Relaxed structures: InNbS4

In InNbS4, every In atom was replaced by Al or Ga. Each began in the structure of InNbS4, and the atoms and the lattice relaxed within its symmetry.

GaNbS4 (R-3m), held on the lattice of InNbS4, relaxed in PBEsol (VASP):
{"group": "R-3m", "cell": {"a": 4.31, "c": 22.139}, "sites": [["Ga", "3b", 0, 0, 0.5], ["Nb", "3a", 0, 0, 0], ["S", "6c", 0, 0, 0.1137], ["S", "6c", 0, 0, 0.3134]]}
